Relaxed structures: AgCuIn2

In AgCuIn2, every In atom was replaced by Al or Ru. Each began in the structure of AgCuIn2, and the atoms and the lattice relaxed within its symmetry.

AgCuAl2 (Pmmm), held on the lattice of AgCuIn2, relaxed in PBEsol:
{"group": "Pmmm", "cell": {"a": 3.022, "b": 3.715, "c": 6.535}, "sites": [["Ag", "1h", 0.5, 0.5, 0.5], ["Al", "2q", 0, 0, 0.2224], ["Cu", "1f", 0.5, 0.5, 0]]}
